Relaxed structures: Pb2Cd2SSe3

Shear strain was applied to Pb2Cd2SSe3 between [001] and [010]. The strain is the decrease of the right angle between them, in hundredths of a radian. Indices refer to the conventional cell of the ordered crystal (Pm). On the hexagonal axes of the simpler crystal in which S and Se aren't told apart, [001] is of the type <10-10> and [010] is of the type <11-20>. Only the atoms relaxed in the strained cells.

Pb2Cd2SSe3 (Pm), relaxed in HSE06 (our DFT code):
{"group": "Pm", "cell": {"a": 7.194, "b": 4.157, "c": 7.198, "beta": 109.37}, "sites": [["Cd", "1a", 0.516, 0, 0.5157], ["Cd", "1b", 0.9911, 0.5, 0.5072], ["Pb", "1a", 0.0007, 0, 0.9999], ["Pb", "1b", 0.4993, 0.5, 0.9985], ["S", "1b", 0.7394, 0.5, 0.7203], ["Se", "1a", 0.2409, 0, 0.7187], ["Se", "1a", 0.7566, 0, 0.2735], ["Se", "1b", 0.256, 0.5, 0.2663]]}

Pb2Cd2SSe3 (Pm), relaxed in r2SCAN (our DFT code):
{"group": "Pm", "cell": {"a": 7.188, "b": 4.155, "c": 7.211, "beta": 109.35}, "sites": [["Cd", "1a", 0.5129, 0, 0.5122], ["Cd", "1b", 0.9926, 0.5, 0.5058], ["Pb", "1a", 0.9985, 0, 0.9977], ["Pb", "1b", 0.5004, 0.5, 0.9983], ["S", "1b", 0.7399, 0.5, 0.7212], ["Se", "1a", 0.2414, 0, 0.7205], ["Se", "1a", 0.7575, 0, 0.2754], ["Se", "1b", 0.2567, 0.5, 0.2688]]}

Pb2Cd2SSe3 (Pm), relaxed in rev-vdW-DF2 (CP2K):
{"group": "Pm", "cell": {"a": 7.255, "b": 4.198, "c": 7.263, "beta": 109.45}, "sites": [["Cd", "1a", 0.5115, 0, 0.5122], ["Cd", "1b", 0.5061, 0.5, 0.9928], ["Pb", "1a", 0.9976, 0, 0.9985], ["Pb", "1b", 0.9984, 0.5, 0.5004], ["S", "1b", 0.7208, 0.5, 0.7396], ["Se", "1a", 0.2756, 0, 0.7579], ["Se", "1a", 0.7199, 0, 0.2413], ["Se", "1b", 0.2701, 0.5, 0.2573]]}

Pb2Cd2SSe3 (Pm), +1.2% shear strain between [001] and [010], relaxed in HSE06 (our DFT code):
8
Lattice="7.1937 0.0431 -0.0026 -0.025 -4.1578 0 -2.3883 -0.0143 -6.7903" pbc="T T T"
Pb 1.195 -2.073 -6.782
Se -0.008 -4.155 -4.879
S 3.586 -2.051 -4.891
Cd 2.457 -4.13 -3.506
Cd 5.905 -2.046 -3.447
Se 4.789 0.016 -1.858
Se 1.192 -2.085 -1.807
Pb -0.019 -4.15 -0.002

Pb2Cd2SSe3 (Pm), +1.2% shear strain between [001] and [010], relaxed in PBEsol (our DFT code):
8
Lattice="7.1182 0.0427 -0.0008 -0.0247 -4.1163 0 -2.3649 -0.0142 -6.7011" pbc="T T T"
Pb 4.72 -4.084 -6.676
Pb 1.192 -2.052 -6.686
Se -0.01 -4.112 -4.824
S 3.549 -2.029 -4.838
Cd 2.41 -4.097 -3.426
Cd 5.862 -2.025 -3.386
Se 4.741 0.02 -1.855
Se 1.179 -2.059 -1.819

Pb2Cd2SSe3 (Pm), +1.2% shear strain between [001] and [010], relaxed in r2SCAN (our DFT code):
8
Lattice="7.1878 0.0431 -0.0007 -0.0249 -4.1547 0 -2.3882 -0.0143 -6.8045" pbc="T T T"
Pb 4.77 -4.12 -6.79
Pb 1.2 -2.071 -6.793
Se -0.01 -4.151 -4.903
S 3.583 -2.048 -4.908
Cd 2.439 -4.132 -3.487
Cd 5.914 -2.045 -3.443
Se 4.787 0.018 -1.874
Se 1.191 -2.08 -1.828

Pb2Cd2SSe3 (Pm), +1.2% shear strain between [001] and [010], relaxed in rev-vdW-DF2 (CP2K):
8
Lattice="7.2612 0.0436 -0.0012 -0.0252 -4.1986 0 -2.4121 -0.0145 -6.8409" pbc="T T T"
Pb 4.819 -4.165 -6.826
Pb 1.213 -2.092 -6.83
Se -0.009 -4.194 -4.925
S 3.62 -2.07 -4.932
Cd 2.461 -4.18 -3.5
Cd 5.976 -2.065 -3.463
Se 4.838 0.02 -1.886
Se 1.203 -2.101 -1.848

Pb2Cd2SSe3 (Pm), +2.4% shear strain between [001] and [010], relaxed in HSE06 (our DFT code):
8
Lattice="7.1937 0.0863 -0.0026 -0.0499 -4.1578 0 -2.3883 -0.0287 -6.7903" pbc="T T T"
Pb 1.182 -2.067 -6.782
Se -0.033 -4.154 -4.875
S 3.571 -2.023 -4.886
Cd 2.437 -4.098 -3.514
Cd 5.892 -2.013 -3.449
Se 4.788 0.03 -1.855
Se 1.177 -2.091 -1.803
Pb -0.041 -4.142 -0.006

Pb2Cd2SSe3 (Pm), +2.4% shear strain between [001] and [010], relaxed in PBEsol (our DFT code):
8
Lattice="7.1182 0.0854 -0.0008 -0.0494 -4.1163 0 -2.3649 -0.0284 -6.7011" pbc="T T T"
Pb 4.696 -4.052 -6.676
Pb 1.18 -2.045 -6.686
Se -0.035 -4.108 -4.824
S 3.537 -2 -4.838
Cd 2.387 -4.078 -3.427
Cd 5.849 -1.992 -3.386
Se 4.741 0.04 -1.854
Se 1.166 -2.06 -1.818

Pb2Cd2SSe3 (Pm), +2.4% shear strain between [001] and [010], relaxed in r2SCAN (our DFT code):
8
Lattice="7.1878 0.0862 -0.0007 -0.0499 -4.1547 0 -2.3882 -0.0287 -6.8045" pbc="T T T"
Pb 4.747 -4.086 -6.794
Pb 1.187 -2.064 -6.794
Se -0.035 -4.147 -4.9
S 3.57 -2.02 -4.904
Cd 2.418 -4.108 -3.493
Cd 5.899 -2.011 -3.444
Se 4.786 0.036 -1.872
Se 1.177 -2.085 -1.825

Pb2Cd2SSe3 (Pm), +2.4% shear strain between [001] and [010], relaxed in rev-vdW-DF2 (CP2K):
8
Lattice="7.2612 0.0871 -0.0012 -0.0504 -4.1986 0 -2.4121 -0.029 -6.8409" pbc="T T T"
Pb 4.795 -4.131 -6.827
Pb 1.2 -2.085 -6.83
Se -0.034 -4.191 -4.924
S 3.607 -2.042 -4.931
Cd 2.437 -4.16 -3.502
Cd 5.962 -2.031 -3.463
Se 4.837 0.04 -1.885
Se 1.189 -2.103 -1.846

Pb2Cd2SSe3 (Pm), +3.6% shear strain between [001] and [010], relaxed in HSE06 (our DFT code):
8
Lattice="7.1937 0.1294 -0.0026 -0.0749 -4.1578 0 -2.3883 -0.043 -6.7903" pbc="T T T"
Pb 1.169 -2.061 -6.783
Se -0.058 -4.153 -4.872
S 3.557 -1.996 -4.884
Cd 2.418 -4.065 -3.523
Cd 5.878 -1.98 -3.45
Se 4.785 0.044 -1.851
Se 1.161 -2.099 -1.799
Pb -0.062 -4.132 -0.009

Pb2Cd2SSe3 (Pm), +3.6% shear strain between [001] and [010], relaxed in PBEsol (our DFT code):
8
Lattice="7.1182 0.1281 -0.0008 -0.0741 -4.1163 0 -2.3649 -0.0426 -6.7011" pbc="T T T"
Pb 4.674 -4.017 -6.678
Pb 1.165 -2.04 -6.686
Se -0.059 -4.106 -4.821
S 3.525 -1.97 -4.839
Cd 2.365 -4.056 -3.431
Cd 5.834 -1.961 -3.386
Se 4.74 0.057 -1.851
Se 1.152 -2.06 -1.818

Pb2Cd2SSe3 (Pm), +3.6% shear strain between [001] and [010], relaxed in r2SCAN (our DFT code):
8
Lattice="7.1878 0.1293 -0.0007 -0.0748 -4.1547 0 -2.3882 -0.043 -6.8045" pbc="T T T"
Pb 4.725 -4.05 -6.796
Pb 1.174 -2.058 -6.794
Se -0.06 -4.144 -4.899
S 3.556 -1.992 -4.903
Cd 2.396 -4.083 -3.497
Cd 5.886 -1.978 -3.444
Se 4.785 0.052 -1.869
Se 1.162 -2.089 -1.823

Pb2Cd2SSe3 (Pm), +3.6% shear strain between [001] and [010], relaxed in rev-vdW-DF2 (CP2K):
8
Lattice="7.2612 0.1307 -0.0012 -0.0756 -4.1986 0 -2.4121 -0.0434 -6.8409" pbc="T T T"
Pb 4.773 -4.096 -6.83
Pb 1.186 -2.078 -6.831
Se -0.059 -4.188 -4.922
S 3.594 -2.014 -4.93
Cd 2.415 -4.139 -3.507
Cd 5.949 -1.997 -3.463
Se 4.836 0.059 -1.882
Se 1.174 -2.105 -1.844
